Relaxed structures: Ge3Si2

Biaxial strain was applied to Ge3Si2 in the (0001) plane. Positive strain is tensile. Indices refer to the conventional cell of the ordered crystal (R-3m). On the cubic axes of the simpler crystal in which Si and Ge aren't told apart, (0001) is of the type {111}. The atoms and the rest of the lattice relaxed, so that the only stress is the imposed one.

Ge3Si2 (R-3m), relaxed in r2SCAN (our DFT code):
{"group": "R-3m", "cell": {"a": 3.941, "c": 48.249}, "sites": [["Ge", "6c", 0, 0, 0.1238], ["Ge", "6c", 0, 0, 0.2757], ["Ge", "6c", 0, 0, 0.4746], ["Si", "6c", 0, 0, 0.0741], ["Si", "6c", 0, 0, 0.3256]]}

Ge3Si2 (R-3m), relaxed in CAM-B3LYP (our DFT code):
{"group": "R-3m", "cell": {"a": 3.936, "c": 48.326}, "sites": [["Ge", "6c", 0, 0, 0.1238], ["Ge", "6c", 0, 0, 0.2757], ["Ge", "6c", 0, 0, 0.4747], ["Si", "6c", 0, 0, 0.0742], ["Si", "6c", 0, 0, 0.3255]]}

Ge3Si2 (R-3m), relaxed in HSE06 (our DFT code):
{"group": "R-3m", "cell": {"a": 3.945, "c": 48.33}, "sites": [["Ge", "6c", 0, 0, 0.1237], ["Ge", "6c", 0, 0, 0.2757], ["Ge", "6c", 0, 0, 0.4746], ["Si", "6c", 0, 0, 0.074], ["Si", "6c", 0, 0, 0.3256]]}

Ge3Si2 (R-3m), relaxed in LDA (CP2K):
{"group": "R-3m", "cell": {"a": 3.893, "c": 47.646}, "sites": [["Ge", "6c", 0, 0, 0.1239], ["Ge", "6c", 0, 0, 0.2756], ["Ge", "6c", 0, 0, 0.4747], ["Si", "6c", 0, 0, 0.0742], ["Si", "6c", 0, 0, 0.3256]]}

Ge3Si2 (R-3m), +1.5% biaxial strain in the (0001) plane, relaxed in r2SCAN (our DFT code):
{"group": "R-3m", "cell": {"a": 4.0, "c": 48.004}, "sites": [["Ge", "6c", 0, 0, 0.1239], ["Ge", "6c", 0, 0, 0.2755], ["Ge", "6c", 0, 0, 0.4745], ["Si", "6c", 0, 0, 0.074], ["Si", "6c", 0, 0, 0.3258]]}

Ge3Si2 (R-3m), +1.5% biaxial strain in the (0001) plane, relaxed in PBEsol (our DFT code):
{"group": "R-3m", "cell": {"a": 3.997, "c": 47.923}, "sites": [["Ge", "6c", 0, 0, 0.1239], ["Ge", "6c", 0, 0, 0.2755], ["Ge", "6c", 0, 0, 0.4744], ["Si", "6c", 0, 0, 0.0739], ["Si", "6c", 0, 0, 0.3258]]}

Ge3Si2 (R-3m), +1.5% biaxial strain in the (0001) plane, relaxed in CAM-B3LYP (our DFT code):
{"group": "R-3m", "cell": {"a": 3.995, "c": 48.108}, "sites": [["Ge", "6c", 0, 0, 0.124], ["Ge", "6c", 0, 0, 0.2755], ["Ge", "6c", 0, 0, 0.4745], ["Si", "6c", 0, 0, 0.0741], ["Si", "6c", 0, 0, 0.3257]]}

Ge3Si2 (R-3m), +1.5% biaxial strain in the (0001) plane, relaxed in HSE06 (our DFT code):
{"group": "R-3m", "cell": {"a": 4.004, "c": 48.079}, "sites": [["Ge", "6c", 0, 0, 0.1239], ["Ge", "6c", 0, 0, 0.2755], ["Ge", "6c", 0, 0, 0.4744], ["Si", "6c", 0, 0, 0.0739], ["Si", "6c", 0, 0, 0.3258]]}

Ge3Si2 (R-3m), +3% biaxial strain in the (0001) plane, relaxed in r2SCAN (our DFT code):
{"group": "R-3m", "cell": {"a": 4.059, "c": 47.779}, "sites": [["Ge", "6c", 0, 0, 0.1241], ["Ge", "6c", 0, 0, 0.2753], ["Ge", "6c", 0, 0, 0.4743], ["Si", "6c", 0, 0, 0.0739], ["Si", "6c", 0, 0, 0.3259]]}

Ge3Si2 (R-3m), +3% biaxial strain in the (0001) plane, relaxed in PBEsol (our DFT code):
{"group": "R-3m", "cell": {"a": 4.056, "c": 47.654}, "sites": [["Ge", "6c", 0, 0, 0.1241], ["Ge", "6c", 0, 0, 0.2753], ["Ge", "6c", 0, 0, 0.4742], ["Si", "6c", 0, 0, 0.0737], ["Si", "6c", 0, 0, 0.326]]}

Ge3Si2 (R-3m), +3% biaxial strain in the (0001) plane, relaxed in CAM-B3LYP (our DFT code):
{"group": "R-3m", "cell": {"a": 4.054, "c": 47.91}, "sites": [["Ge", "6c", 0, 0, 0.1242], ["Ge", "6c", 0, 0, 0.2754], ["Ge", "6c", 0, 0, 0.4744], ["Si", "6c", 0, 0, 0.074], ["Si", "6c", 0, 0, 0.3258]]}

Ge3Si2 (R-3m), +3% biaxial strain in the (0001) plane, relaxed in HSE06 (our DFT code):
{"group": "R-3m", "cell": {"a": 4.063, "c": 47.852}, "sites": [["Ge", "6c", 0, 0, 0.1241], ["Ge", "6c", 0, 0, 0.2754], ["Ge", "6c", 0, 0, 0.4743], ["Si", "6c", 0, 0, 0.0738], ["Si", "6c", 0, 0, 0.3259]]}

Ge3Si2 (R-3m), +4.5% biaxial strain in the (0001) plane, relaxed in r2SCAN (our DFT code):
{"group": "R-3m", "cell": {"a": 4.118, "c": 47.558}, "sites": [["Ge", "6c", 0, 0, 0.1243], ["Ge", "6c", 0, 0, 0.2752], ["Ge", "6c", 0, 0, 0.4741], ["Si", "6c", 0, 0, 0.0737], ["Si", "6c", 0, 0, 0.326]]}

Ge3Si2 (R-3m), +4.5% biaxial strain in the (0001) plane, relaxed in PBEsol (our DFT code):
{"group": "R-3m", "cell": {"a": 4.116, "c": 47.384}, "sites": [["Ge", "6c", 0, 0, 0.1242], ["Ge", "6c", 0, 0, 0.2752], ["Ge", "6c", 0, 0, 0.4741], ["Si", "6c", 0, 0, 0.0735], ["Si", "6c", 0, 0, 0.3261]]}

Ge3Si2 (R-3m), +4.5% biaxial strain in the (0001) plane, relaxed in CAM-B3LYP (our DFT code):
{"group": "R-3m", "cell": {"a": 4.113, "c": 47.745}, "sites": [["Ge", "6c", 0, 0, 0.1243], ["Ge", "6c", 0, 0, 0.2753], ["Ge", "6c", 0, 0, 0.4743], ["Si", "6c", 0, 0, 0.0739], ["Si", "6c", 0, 0, 0.3258]]}

Ge3Si2 (R-3m), +4.5% biaxial strain in the (0001) plane, relaxed in HSE06 (our DFT code):
{"group": "R-3m", "cell": {"a": 4.122, "c": 47.684}, "sites": [["Ge", "6c", 0, 0, 0.1242], ["Ge", "6c", 0, 0, 0.2753], ["Ge", "6c", 0, 0, 0.4742], ["Si", "6c", 0, 0, 0.0737], ["Si", "6c", 0, 0, 0.326]]}

Ge3Si2 (R-3m), +4.5% biaxial strain in the (0001) plane, relaxed in LDA (CP2K):
{"group": "R-3m", "cell": {"a": 4.068, "c": 46.907}, "sites": [["Ge", "6c", 0, 0, 0.1244], ["Ge", "6c", 0, 0, 0.2751], ["Ge", "6c", 0, 0, 0.4742], ["Si", "6c", 0, 0, 0.0738], ["Si", "6c", 0, 0, 0.326]]}

Ge3Si2 (R-3m), +4.5% biaxial strain in the (0001) plane, other dimensions held, relaxed in r2SCAN (our DFT code):
{"group": "R-3m", "cell": {"a": 4.118, "c": 48.249}, "sites": [["Ge", "6c", 0, 0, 0.1241], ["Ge", "6c", 0, 0, 0.2753], ["Ge", "6c", 0, 0, 0.4743], ["Si", "6c", 0, 0, 0.0739], ["Si", "6c", 0, 0, 0.3259]]}

Ge3Si2 (R-3m), +4.5% biaxial strain in the (0001) plane, other dimensions held, relaxed in PBEsol (our DFT code):
{"group": "R-3m", "cell": {"a": 4.116, "c": 48.199}, "sites": [["Ge", "6c", 0, 0, 0.1241], ["Ge", "6c", 0, 0, 0.2753], ["Ge", "6c", 0, 0, 0.4742], ["Si", "6c", 0, 0, 0.0737], ["Si", "6c", 0, 0, 0.326]]}

Ge3Si2 (R-3m), +4.5% biaxial strain in the (0001) plane, other dimensions held, relaxed in CAM-B3LYP (our DFT code):
{"group": "R-3m", "cell": {"a": 4.113, "c": 48.327}, "sites": [["Ge", "6c", 0, 0, 0.1242], ["Ge", "6c", 0, 0, 0.2754], ["Ge", "6c", 0, 0, 0.4744], ["Si", "6c", 0, 0, 0.074], ["Si", "6c", 0, 0, 0.3257]]}

Ge3Si2 (R-3m), +4.5% biaxial strain in the (0001) plane, other dimensions held, relaxed in HSE06 (our DFT code):
{"group": "R-3m", "cell": {"a": 4.122, "c": 48.329}, "sites": [["Ge", "6c", 0, 0, 0.1241], ["Ge", "6c", 0, 0, 0.2754], ["Ge", "6c", 0, 0, 0.4743], ["Si", "6c", 0, 0, 0.0738], ["Si", "6c", 0, 0, 0.3259]]}
